Trigonal K3Zn2HgSb3 from first principles

K3Zn2HgSb3 was derived from KHgSb (P-6m2; itself made from KZnAs by substitution) by replacing 66.7% of the Hg by Zn in an ordered pattern.

Method
VASP relaxed the cell in PBE, with PBE PAW potentials (K_sv, Zn, Sb, Hg), a 450 eV cutoff, Gaussian smearing of 0.1 eV. A copy was also relaxed with the machine-learned potential PET-OMat-S.

Computing times, on virtual CPUs of a shared server
Method | k-points | One run
PBE (VASP) | 5×5×5 | 3.5 min on 1 CPU
PET-OMat-S | n/a | under 1 s on 1 CPU
One run is the wall time to compute the 9-atom cell from scratch, at fixed geometry with those k-points, plus any analysis of its bands, orbitals and charges, which differs between methods.

The density of states is a broadened average over interpolated bands, and can be 20% or more from the value at the Fermi level itself. The orbitals' densities at the program's own Fermi level add up to more than the PBE density of states. Two such values in three are over 10% too low, and some by half. A review of the runs doubts the density of states, as the average over energy may be centred away from the program's own Fermi level.

Structure
data_K3Zn2HgSb3
_symmetry_space_group_name_H-M 'R32'
_symmetry_Int_Tables_number 155
_cell_length_a 8.087
_cell_length_b 8.087
_cell_length_c 16.285
_cell_angle_alpha 90
_cell_angle_beta 90
_cell_angle_gamma 120
loop_
_atom_site_label
_atom_site_fract_x
_atom_site_fract_y
_atom_site_fract_z
K1 0 0.6654 0
Sb1 0 0.3484 0.5
Zn1 0 0 0.1664
Hg1 0 0 0.5

Properties
Method | Formation energy (eV/atom) | Volume per atom (Å³) | Bulk modulus (GPa) | Density of states within 0.4 eV of E_F (states/eV per atom)
PBE | −0.379 | 34.16 | n/a | 0.05
PET-OMat-S | −0.361 | 34.11 | 23 | n/a

It has no band gap in PBE.

Stability
At 0 K, PET-OMat-S finds no imaginary vibration in a supercell of 72 atoms. Its PBE energy of mixing from KHgSb and KZnSb in the P-6m2 structure is +4 meV/atom.